Relaxed structures: Cd2Zn3O5

The amount of In in Cd2Zn3O5 was varied, by putting it in place of one Zn atom (site 2 of 2) in cells of 50 and 20 atoms. In each cell the atoms and the lattice relaxed.

Cd2Zn3O5 (I-4m2), relaxed in PBEsol (Quantum ESPRESSO):
{"group": "I-4m2", "cell": {"a": 3.333, "c": 24.047}, "sites": [["Cd", "4e", 0, 0, 0.3082], ["O", "2d", 0, 0.5, 0.75], ["O", "4f", 0, 0.5, 0.1331], ["O", "4f", 0, 0.5, 0.5444], ["Zn", "2b", 0, 0, 0.5], ["Zn", "4e", 0, 0, 0.0889]]}

Cd2Zn3O5 (I-4m2), relaxed in r2SCAN (VASP):
{"group": "I-4m2", "cell": {"a": 3.35, "c": 24.099}, "sites": [["Cd", "4e", 0, 0, 0.3086], ["O", "2d", 0, 0.5, 0.75], ["O", "4f", 0, 0.5, 0.1325], ["O", "4f", 0, 0.5, 0.5441], ["Zn", "2b", 0, 0, 0.5], ["Zn", "4e", 0, 0, 0.0883]]}

In substituting for Zn (site 2 of 2) in Cd2Zn3O5 (I-4m2), 6.67% In, relaxed in PBEsol (Quantum ESPRESSO):
{"group": "I-4", "cell": {"a": 7.495, "c": 24.115}, "sites": [["Cd", "4f", 0, 0.5, 0.5581], ["Cd", "8g", 0.1006, 0.7978, 0.443], ["Cd", "8g", 0.1027, 0.8011, 0.0575], ["In", "2d", 0, 0.5, 0.75], ["O", "2a", 0, 0, 0], ["O", "4e", 0, 0, 0.2057], ["O", "4e", 0, 0, 0.3846], ["O", "8g", 0.0976, 0.3012, 0.1162], ["O", "8g", 0.0989, 0.3009, 0.8822], ["O", "8g", 0.1003, 0.3012, 0.5003], ["O", "8g", 0.1017, 0.3009, 0.2947], ["O", "8g", 0.1038, 0.2918, 0.7037], ["Zn", "4f", 0, 0.5, 0.16], ["Zn", "8g", 0.0934, 0.7974, 0.2493], ["Zn", "8g", 0.1013, 0.8065, 0.8415], ["Zn", "8g", 0.1038, 0.8053, 0.6584]]}

In substituting for Zn (site 2 of 2) in Cd2Zn3O5 (I-4m2), 16.7% In, relaxed in PBEsol (Quantum ESPRESSO) (doubtful):
{"group": "C222", "cell": {"a": 4.793, "b": 24.133, "c": 4.793}, "sites": [["Cd", "4g", 0, 0.3059, 0], ["Cd", "4h", 0, 0.193, 0.5], ["In", "2b", 0, 0.5, 0], ["O", "4k", 0.25, 0.25, 0.7474], ["O", "8l", 0.2418, 0.0468, 0.7417], ["O", "8l", 0.2479, 0.3661, 0.2478], ["Zn", "2d", 0, 0, 0.5], ["Zn", "4g", 0, 0.0943, 0], ["Zn", "4h", 0, 0.4056, 0.5]]}

In substituting for Zn (site 2 of 2) in Cd2Zn3O5 (I-4m2), 16.7% In, relaxed in r2SCAN (VASP):
{"group": "C222", "cell": {"a": 4.816, "b": 24.2, "c": 4.824}, "sites": [["Cd", "4g", 0, 0.3061, 0], ["Cd", "4h", 0, 0.1927, 0.5], ["In", "2b", 0, 0.5, 0], ["O", "4k", 0.25, 0.25, 0.7473], ["O", "8l", 0.2416, 0.0466, 0.7416], ["O", "8l", 0.2477, 0.3668, 0.2476], ["Zn", "2d", 0, 0, 0.5], ["Zn", "4g", 0, 0.0941, 0], ["Zn", "4h", 0, 0.4059, 0.5]]}
